Relaxed structures: Al4PAs3

One point defect at a time was put into Al4PAs3: Al vacancy (next to 3 As and 1 P); P interstitial; Al interstitial. The perfect cell has 64 atoms. Its lattice was held, and the atoms relaxed.

A neutral Al vacancy (next to 3 As and 1 P) in Al4PAs3 (Amm2), 64-atom cell, relaxed in r2SCAN:
63
Lattice="-7.9624 -7.9589 0 -7.9624 7.9589 0 -7.9624 0 -11.2521" pbc="T T T"
P -17.915 -3.981 -11.244
P -13.934 -3.979 -11.248
As -17.889 0.013 -11.242
As -9.979 0.013 -11.242
P -17.915 3.978 -11.244
P -13.934 3.983 -11.25
Al -15.927 -3.968 -9.893
Al -11.942 -3.968 -9.893
Al -15.914 3.971 -9.875
Al -11.954 3.971 -9.875
Al -19.897 0.005 -9.846
Al -15.887 0.037 -9.789
Al -11.981 0.037 -9.789
Al -7.971 0.005 -9.846
As -19.903 -1.983 -8.445
As -15.916 -1.991 -8.432
As -11.952 -1.991 -8.432
As -7.965 -1.983 -8.445
As -19.889 1.999 -8.441
As -15.83 2.03 -8.372
As -12.039 2.03 -8.372
As -7.979 1.999 -8.441
Al -13.934 -6.014 -7.006
Al -17.913 -1.944 -7.015
Al -13.934 -1.924 -6.981
Al -9.955 -1.944 -7.015
Al -17.863 1.953 -7.002
Al -10.005 1.953 -7.002
Al -13.934 5.99 -7.018
As -13.934 3.904 -5.743
As -13.934 -3.991 -5.62
As -9.959 -3.974 -5.632
P -17.907 -0.001 -5.62
P -13.934 -0.014 -5.625
P -9.961 -0.001 -5.62
P -5.972 -0.006 -5.623
As -9.947 3.985 -5.632
Al -7.934 -4.018 -4.273
Al -15.887 -0.008 -4.297
Al -11.982 -0.008 -4.297
Al -7.968 -0.004 -4.278
Al -3.975 -0.004 -4.278
Al -11.972 3.941 -4.273
Al -11.941 -3.978 -4.209
Al -7.965 3.981 -4.209
As -11.936 -1.985 -2.799
As -7.947 -2.006 -2.839
As -15.924 1.976 -2.821
As -11.944 1.976 -2.821
As -7.963 1.979 -2.813
As -3.98 1.979 -2.813
As -11.959 5.953 -2.839
As -7.97 5.974 -2.799
Al -9.952 -5.925 -1.385
Al -13.934 -2.026 -1.382
Al -9.936 -2.031 -1.381
Al -5.972 -2.035 -1.39
Al -13.934 2.033 -1.394
Al -9.954 2.034 -1.385
Al -5.972 2.033 -1.381
Al -9.971 5.928 -1.381
As -13.934 0.008 -0.005
As -5.972 0.001 -0.007

A neutral Al vacancy (next to 3 As and 1 P) in Al4PAs3 (Amm2), 64-atom cell, relaxed in PBEsol:
63
Lattice="-7.9559 -7.9531 0 -7.9559 7.9531 0 -7.9559 0 -11.2345" pbc="T T T"
P -17.908 -3.981 -11.217
P -13.923 -3.975 -11.226
As -17.862 0.018 -11.218
As -9.983 0.018 -11.218
P -17.894 3.972 -11.217
P -13.923 3.981 -11.228
Al -15.915 -3.962 -9.877
Al -11.931 -3.962 -9.877
Al -19.878 0.006 -9.831
Al -7.967 0.006 -9.831
Al -15.867 0.067 -9.751
Al -11.979 0.067 -9.751
Al -15.896 3.95 -9.846
Al -11.95 3.95 -9.846
As -19.89 -1.986 -8.431
As -15.899 -1.981 -8.418
As -11.947 -1.981 -8.418
As -7.956 -1.986 -8.431
As -19.859 2 -8.422
As -7.987 2 -8.422
As -15.698 2.043 -8.286
As -12.148 2.043 -8.286
Al -13.923 -6.019 -6.996
Al -17.898 -1.938 -7.005
Al -13.923 -1.902 -6.958
Al -9.947 -1.938 -7.005
Al -17.815 1.948 -7.004
Al -10.031 1.948 -7.004
Al -13.923 5.958 -6.993
As -13.923 3.788 -5.826
P -13.923 0.061 -5.665
As -13.923 -3.984 -5.618
As -9.942 -3.974 -5.629
P -17.885 0.003 -5.613
P -9.96 0.003 -5.613
P -5.967 -0.02 -5.616
As -9.948 3.979 -5.629
Al -7.9 -4.023 -4.29
Al -15.858 -0.008 -4.305
Al -11.988 -0.008 -4.305
Al -7.965 -0.006 -4.278
Al -3.969 -0.006 -4.278
Al -11.99 3.931 -4.29
Al -11.929 -3.975 -4.202
Al -7.961 3.978 -4.202
As -11.925 -1.977 -2.797
As -7.936 -2.014 -2.844
As -15.909 1.973 -2.823
As -11.937 1.973 -2.823
As -7.958 1.974 -2.811
As -3.976 1.974 -2.811
As -11.953 5.94 -2.844
As -7.965 5.976 -2.797
Al -9.942 -5.916 -1.382
Al -13.923 -2.027 -1.378
Al -9.923 -2.033 -1.375
Al -5.967 -2.033 -1.386
Al -13.923 2.036 -1.392
Al -9.948 2.037 -1.382
Al -5.967 2.036 -1.378
Al -9.967 5.92 -1.375
As -13.923 0.009 -0.004
As -5.967 0.006 -0.002

A neutral P interstitial in Al4PAs3 (Amm2), 64-atom cell, spin-polarized, relaxed in r2SCAN:
{"group": "Fmm2", "cell": {"a": 15.918, "b": 15.925, "c": 22.504}, "sites": [["Al", "8c", 0, 0.1189, 0.8122], ["Al", "8c", 0, 0.1252, 0.561], ["Al", "8c", 0, 0.1254, 0.0601], ["Al", "8c", 0, 0.1474, 0.3029], ["Al", "8d", 0.1226, 0, 0.4389], ["Al", "8d", 0.1242, 0, 0.9347], ["Al", "8d", 0.1262, 0, 0.1838], ["Al", "8d", 0.1281, 0, 0.6841], ["Al", "16e", 0.1224, 0.2497, 0.9345], ["Al", "16e", 0.1283, 0.2476, 0.6837], ["Al", "16e", 0.248, 0.1256, 0.0641], ["Al", "16e", 0.2496, 0.1251, 0.3109], ["As", "4a", 0, 0, 0.1224], ["As", "4a", 0, 0, 0.6235], ["As", "8b", 0.25, 0.25, 0.3734], ["As", "8c", 0, 0.25, 0.6235], ["As", "8d", 0.2469, 0, 0.3736], ["As", "16e", 0.1252, 0.1238, 0.7482], ["As", "16e", 0.1253, 0.125, 0.9981], ["As", "16e", 0.1274, 0.1268, 0.2455], ["As", "16e", 0.1276, 0.1269, 0.5008], ["P", "4a", 0, 0, 0.8745], ["P", "8b", 0.25, 0.25, 0.1232], ["P", "8c", 0, 0.0663, 0.387], ["P", "8c", 0, 0.2391, 0.8723], ["P", "8d", 0.249, 0, 0.1233]]}

A neutral P interstitial in Al4PAs3 (Amm2), 64-atom cell, spin-polarized, relaxed in PBEsol:
{"group": "Fmm2", "cell": {"a": 15.906, "b": 15.912, "c": 22.469}, "sites": [["Al", "8c", 0, 0.1188, 0.8124], ["Al", "8c", 0, 0.1252, 0.5608], ["Al", "8c", 0, 0.1256, 0.0599], ["Al", "8c", 0, 0.1462, 0.303], ["Al", "8d", 0.1232, 0, 0.439], ["Al", "8d", 0.1242, 0, 0.9347], ["Al", "8d", 0.1264, 0, 0.1834], ["Al", "8d", 0.1283, 0, 0.684], ["Al", "16e", 0.122, 0.2497, 0.4341], ["Al", "16e", 0.1281, 0.2476, 0.6838], ["Al", "16e", 0.2475, 0.1258, 0.0644], ["Al", "16e", 0.2498, 0.1251, 0.3109], ["As", "4a", 0, 0, 0.1221], ["As", "4a", 0, 0, 0.6234], ["As", "8b", 0.25, 0.25, 0.3734], ["As", "8c", 0, 0.25, 0.6235], ["As", "8d", 0.2471, 0, 0.3736], ["As", "16e", 0.125, 0.1237, 0.7483], ["As", "16e", 0.1253, 0.1254, 0.9979], ["As", "16e", 0.1276, 0.1265, 0.2454], ["As", "16e", 0.128, 0.1269, 0.5009], ["P", "4a", 0, 0, 0.8748], ["P", "8b", 0.25, 0.25, 0.1234], ["P", "8c", 0, 0.0674, 0.389], ["P", "8c", 0, 0.2399, 0.872], ["P", "8d", 0.249, 0, 0.1231]]}

A neutral Al interstitial in Al4PAs3 (Amm2), 64-atom cell, relaxed in r2SCAN:
{"group": "Fmm2", "cell": {"a": 15.918, "b": 15.925, "c": 22.504}, "sites": [["Al", "4a", 0, 0, 0.2475], ["Al", "8c", 0, 0.1233, 0.8146], ["Al", "8c", 0, 0.1252, 0.5621], ["Al", "8c", 0, 0.1262, 0.0626], ["Al", "8c", 0, 0.1328, 0.3191], ["Al", "8d", 0.1224, 0, 0.4369], ["Al", "8d", 0.1226, 0, 0.9367], ["Al", "8d", 0.1254, 0, 0.6866], ["Al", "8d", 0.1387, 0, 0.1822], ["Al", "16e", 0.1235, 0.2485, 0.9373], ["Al", "16e", 0.1274, 0.2489, 0.6859], ["Al", "16e", 0.2486, 0.1264, 0.5636], ["Al", "16e", 0.2491, 0.1244, 0.8131], ["As", "4a", 0, 0, 0.1257], ["As", "4a", 0, 0, 0.6246], ["As", "8b", 0.25, 0.25, 0.3751], ["As", "8c", 0, 0.2496, 0.6253], ["As", "8d", 0.2498, 0, 0.3758], ["As", "16e", 0.1245, 0.1258, 0.4992], ["As", "16e", 0.1247, 0.1248, 0.7501], ["As", "16e", 0.1254, 0.1255, 0.2499], ["As", "16e", 0.1256, 0.1241, 0.0008], ["P", "4a", 0, 0, 0.375], ["P", "4a", 0, 0, 0.8753], ["P", "8b", 0.25, 0.25, 0.1248], ["P", "8c", 0, 0.2443, 0.8775], ["P", "8d", 0.243, 0, 0.6213]]}

A neutral Al interstitial in Al4PAs3 (Amm2), 64-atom cell, relaxed in PBEsol:
{"group": "Fmm2", "cell": {"a": 15.906, "b": 15.912, "c": 22.469}, "sites": [["Al", "4a", 0, 0, 0.2487], ["Al", "8c", 0, 0.1229, 0.8145], ["Al", "8c", 0, 0.1252, 0.562], ["Al", "8c", 0, 0.1258, 0.0628], ["Al", "8c", 0, 0.135, 0.3198], ["Al", "8d", 0.1217, 0, 0.4362], ["Al", "8d", 0.1225, 0, 0.9367], ["Al", "8d", 0.1253, 0, 0.6867], ["Al", "8d", 0.1393, 0, 0.1817], ["Al", "16e", 0.1238, 0.248, 0.9374], ["Al", "16e", 0.1273, 0.2494, 0.686], ["Al", "16e", 0.2482, 0.1265, 0.5636], ["Al", "16e", 0.2495, 0.1242, 0.813], ["As", "4a", 0, 0, 0.1264], ["As", "4a", 0, 0, 0.6245], ["As", "8b", 0.25, 0.25, 0.375], ["As", "8c", 0, 0.2496, 0.6253], ["As", "8d", 0.2497, 0, 0.3758], ["As", "16e", 0.1243, 0.1257, 0.4989], ["As", "16e", 0.1245, 0.1249, 0.25], ["As", "16e", 0.1248, 0.125, 0.75], ["As", "16e", 0.1258, 0.1238, 0.0011], ["P", "4a", 0, 0, 0.3734], ["P", "4a", 0, 0, 0.8753], ["P", "8b", 0.25, 0.25, 0.1248], ["P", "8c", 0, 0.2426, 0.8782], ["P", "8d", 0.2421, 0, 0.6209]]}
